Relaxed structures: NaO3Cl

Films of NaO3Cl were cut with (001) or (110) faces. Each has the bulk's composition, and bare surfaces. The in-plane lattice was held at the bulk's, and all atoms relaxed.

NaO3Cl (P213), relaxed in HSE06:
{"group": "P2_13", "cell": {"a": 6.62}, "sites": [["Cl", "4a", 0.0827, 0.5827, 0.9173], ["Na", "4a", 0.069, 0.069, 0.069], ["O", "12b", 0.0006, 0.6951, 0.0925]]}

NaO3Cl (P213), relaxed in PBEsol:
{"group": "P2_13", "cell": {"a": 6.578}, "sites": [["Cl", "4a", 0.0842, 0.5842, 0.9158], ["Na", "4a", 0.0689, 0.0689, 0.0689], ["O", "12b", 0.0022, 0.1991, 0.4066]]}

NaO3Cl (P213), relaxed in r2SCAN+D3(BJ):
{"group": "P2_13", "cell": {"a": 6.489}, "sites": [["Cl", "4a", 0.0857, 0.5857, 0.9143], ["Na", "4a", 0.0698, 0.0698, 0.0698], ["O", "12b", 0.0005, 0.2009, 0.4059]]}

The (001) surface of NaO3Cl (P213), 9.9 Å film, relaxed in HSE06:
30
Lattice="6.6199 0 0 0 6.6199 0 0 0 22.1971" pbc="T T F"
O 2.578 3.061 6.634
Cl 3.804 3.695 7.123
O 6.556 5.214 7.238
Na 0.454 2.787 7.493
O 4.677 2.59 7.612
O 1.278 0.512 7.721
Na 3.738 0.409 8.283
O 3.445 4.514 8.308
Cl 0.522 6.006 8.327
O 6.012 0.001 9.082
O 0.646 3.266 9.87
O 3.286 1.337 10.448
Cl 6.084 2.745 10.594
Na 2.9 3.784 10.633
O 2.058 6.013 11.049
O 5.368 3.917 11.148
Cl 2.774 0.565 11.603
Na 6.21 6.146 11.564
O 6.596 1.973 11.749
O 3.956 0.044 12.327
O 2.702 3.309 13.115
Na 0.428 2.9 13.914
Cl 3.832 3.924 13.87
O 0.135 5.416 13.889
O 4.588 2.798 14.476
O 1.367 0.72 14.585
Na 3.764 0.523 14.704
O 3.246 4.715 14.959
Cl 0.494 6.235 15.074
O 5.888 0.249 15.563

The (001) surface of NaO3Cl (P213), 9.9 Å film, relaxed in PBEsol:
30
Lattice="6.5776 0 0 0 6.5776 0 0 0 22.1971" pbc="T T F"
O 2.57 3.047 6.602
Cl 3.795 3.685 7.142
O 6.497 5.172 7.244
Na 0.461 2.771 7.506
O 1.298 0.522 7.737
O 4.663 2.561 7.663
Na 3.711 0.403 8.3
O 3.393 4.51 8.338
Cl 0.525 5.962 8.351
O 5.963 0.018 9.118
O 0.644 3.268 9.852
O 3.284 1.356 10.447
Cl 6.035 2.716 10.587
Na 2.879 3.764 10.641
O 2.013 5.974 11.03
O 5.302 3.892 11.167
Cl 2.746 0.573 11.61
Na 6.168 6.102 11.556
O 6.573 1.933 11.75
O 3.933 0.02 12.345
O 2.674 3.27 13.079
Cl 3.814 3.905 13.846
Na 0.422 2.886 13.897
O 0.104 5.356 13.859
O 1.374 0.727 14.534
O 4.587 2.767 14.461
Na 3.75 0.518 14.691
O 3.208 4.694 14.953
Cl 0.506 6.181 15.055
O 5.859 0.242 15.595

The (001) surface of NaO3Cl (P213), 9.9 Å film, relaxed in r2SCAN:
30
Lattice="6.5397 0 0 0 6.5397 0 0 0 22.1971" pbc="T T F"
O 2.551 3.023 6.647
Cl 3.774 3.661 7.167
O 6.461 5.128 7.276
Na 0.455 2.74 7.525
O 4.639 2.546 7.687
O 1.291 0.507 7.762
Na 3.692 0.399 8.314
O 3.385 4.488 8.356
Cl 0.525 5.914 8.376
O 5.931 0.007 9.138
O 0.645 3.233 9.861
O 3.249 1.35 10.446
Cl 5.995 2.696 10.587
Na 2.862 3.745 10.636
O 2.002 5.935 11.043
O 5.272 3.874 11.154
Cl 2.725 0.574 11.61
Na 6.131 6.064 11.561
O 6.519 1.92 11.751
O 3.915 0.037 12.336
O 2.661 3.263 13.059
Cl 3.794 3.895 13.821
O 0.115 5.322 13.841
Na 0.422 2.871 13.883
O 4.561 2.763 14.435
O 1.369 0.724 14.51
Na 3.725 0.53 14.672
O 3.191 4.682 14.922
Cl 0.505 6.148 15.03
O 5.821 0.247 15.55

The (001) surface of NaO3Cl (P213), 9.9 Å film, relaxed in r2SCAN+D3(BJ):
30
Lattice="6.4896 0 0 0 6.4896 0 0 0 22.1971" pbc="T T F"
O 2.533 3.001 6.628
Cl 3.751 3.628 7.171
O 6.401 5.082 7.294
Na 0.456 2.707 7.534
O 4.605 2.506 7.694
O 1.295 0.498 7.782
Na 3.671 0.379 8.331
O 3.349 4.443 8.364
Cl 0.526 5.858 8.395
O 5.889 0.004 9.164
O 0.64 3.203 9.856
O 3.222 1.343 10.444
Cl 5.942 2.67 10.586
Na 2.837 3.718 10.631
O 1.976 5.883 11.048
O 5.221 3.852 11.149
Cl 2.697 0.575 11.611
Na 6.081 6.017 11.566
O 6.467 1.902 11.753
O 3.885 0.042 12.341
O 2.644 3.241 13.033
Cl 3.77 3.876 13.802
O 0.104 5.291 13.833
Na 0.426 2.866 13.866
O 4.54 2.747 14.415
O 1.36 0.739 14.503
Na 3.701 0.538 14.663
O 3.156 4.652 14.903
Cl 0.506 6.106 15.026
O 5.778 0.243 15.569

The (110) surface of NaO3Cl (P213), 9.3 Å film, relaxed in HSE06:
40
Lattice="6.6199 0 0 0 9.3619 0 0 0 21.8496" pbc="T T F"
O 0.758 6.768 6.292
O 5.12 7.272 6.798
Na 2.872 6.99 7.004
O 1.404 2.68 7.102
Cl 6.223 6.341 7.095
Na 3.673 2.956 7.793
O 6.559 1.001 7.959
Cl 0.509 2.334 8.219
O 5.98 3.294 8.186
O 3.279 5.153 8.449
O 6.597 6.55 8.527
O 2.712 8.447 8.853
Cl 3.882 9.334 9.054
O 3.341 1.298 9.44
Na 0.437 8.689 9.615
Cl 2.749 5.444 9.81
Na 6.124 4.744 10.185
O 4.625 8.821 10.22
O 2.052 4.219 10.257
O 3.922 5.632 10.682
O 0.612 1.389 11.168
O 5.361 2.803 11.592
O 1.315 7.562 11.63
Na 2.814 2.278 11.664
Cl 6.059 1.578 12.039
Na 3.747 7.694 12.234
O 0.031 5.724 12.41
Cl 0.572 7.049 12.795
O 6.022 7.936 12.997
O 3.287 0.472 13.323
O 6.589 1.868 13.4
Cl 3.819 4.688 13.631
O 2.67 3.727 13.664
O 3.249 6.021 13.89
Na 0.363 4.065 14.057
O 4.714 4.342 14.748
Na 6.182 0.032 14.846
Cl 2.914 0.68 14.755
O 1.81 9.111 15.052
O 4.068 0.254 15.558

The (110) surface of NaO3Cl (P213), 9.3 Å film, relaxed in PBEsol:
40
Lattice="6.5776 0 0 0 9.3021 0 0 0 21.8496" pbc="T T F"
O 0.711 6.664 6.249
O 5.057 7.293 6.869
Na 2.803 6.938 7.021
O 1.429 2.657 7.091
Cl 6.143 6.299 7.128
Na 3.679 2.935 7.794
O 6.487 0.986 7.958
Cl 0.524 2.321 8.229
O 5.956 3.321 8.203
O 3.286 5.126 8.448
O 0.031 6.513 8.557
O 2.683 8.363 8.873
Cl 3.869 9.268 9.059
O 3.315 1.31 9.442
Na 0.434 8.648 9.63
Cl 2.727 5.418 9.82
Na 6.097 4.718 10.191
O 4.627 8.761 10.245
O 2.013 4.174 10.26
O 3.905 5.602 10.721
O 0.616 1.374 11.129
O 5.302 2.803 11.59
O 1.338 7.517 11.605
Na 2.808 2.259 11.659
Cl 6.015 1.558 12.029
Na 3.723 7.631 12.219
O 0.027 5.667 12.407
Cl 0.581 7.011 12.79
O 5.972 7.916 12.976
O 3.32 0.464 13.293
O 6.574 1.851 13.402
O 2.667 3.656 13.647
Cl 3.813 4.656 13.62
O 3.198 5.99 13.892
Na 0.39 4.042 14.055
Cl 2.854 0.678 14.722
Na 6.092 0.039 14.829
O 4.717 4.319 14.758
O 1.769 8.986 14.98
O 4 0.313 15.601

The (110) surface of NaO3Cl (P213), 9.3 Å film, relaxed in r2SCAN:
40
Lattice="6.5397 0 0 0 9.2485 0 0 0 21.8496" pbc="T T F"
O 0.677 6.604 6.281
O 5.016 7.274 6.924
Na 2.765 6.917 7.03
O 1.427 2.655 7.116
Cl 6.079 6.262 7.164
Na 3.67 2.93 7.795
O 6.478 0.971 7.976
O 5.931 3.286 8.242
Cl 0.539 2.302 8.252
O 3.27 5.112 8.452
O 0.021 6.462 8.581
O 2.653 8.333 8.882
Cl 3.841 9.224 9.059
O 3.306 1.315 9.451
Na 0.426 8.587 9.655
Cl 2.716 5.397 9.819
Na 6.071 4.683 10.213
O 4.599 8.709 10.23
O 2.021 4.15 10.259
O 3.89 5.59 10.71
O 0.621 1.346 11.14
Na 2.801 2.253 11.637
O 5.291 2.786 11.591
O 1.33 7.476 11.619
Cl 5.986 1.54 12.03
Na 3.696 7.598 12.195
O 0.036 5.621 12.398
Cl 0.571 6.961 12.791
O 5.923 7.852 12.967
O 3.291 0.474 13.268
O 0 1.824 13.397
O 2.661 3.65 13.608
Cl 3.809 4.635 13.597
O 3.209 5.966 13.874
Na 0.4 4.006 14.055
Cl 2.809 0.674 14.685
O 4.697 4.282 14.733
Na 6.035 0.019 14.82
O 1.747 8.911 14.926
O 3.947 0.332 15.569

The (110) surface of NaO3Cl (P213), 9.3 Å film, relaxed in r2SCAN+D3(BJ):
40
Lattice="6.4896 0 0 0 9.1777 0 0 0 21.8496" pbc="T T F"
O 0.63 6.496 6.273
Na 2.697 6.864 7.05
O 4.952 7.234 6.951
O 1.448 2.611 7.103
Cl 5.992 6.2 7.186
Na 3.681 2.905 7.776
O 6.436 0.945 7.973
Cl 0.566 2.268 8.247
O 5.921 3.266 8.246
O 3.248 5.066 8.464
O 0.021 6.411 8.588
O 2.622 8.275 8.895
Cl 3.816 9.158 9.064
O 3.294 1.324 9.453
Na 0.419 8.516 9.671
Cl 2.693 5.356 9.829
Na 6.03 4.639 10.22
O 4.571 8.641 10.238
O 1.994 4.114 10.272
O 3.866 5.548 10.721
O 0.621 1.336 11.128
Na 2.785 2.244 11.629
O 5.239 2.769 11.578
O 1.326 7.42 11.612
Cl 5.938 1.527 12.021
Na 3.664 7.545 12.179
O 0.049 5.559 12.397
Cl 0.572 6.903 12.785
O 5.867 7.786 12.955
O 3.266 0.472 13.262
O 0.003 1.818 13.386
O 2.676 3.618 13.603
Cl 3.811 4.615 13.602
O 3.191 5.938 13.877
Na 0.436 3.979 14.073
Cl 2.747 0.684 14.664
O 4.693 4.273 14.746
Na 5.942 0.02 14.8
O 1.707 8.827 14.899
O 3.875 0.388 15.576
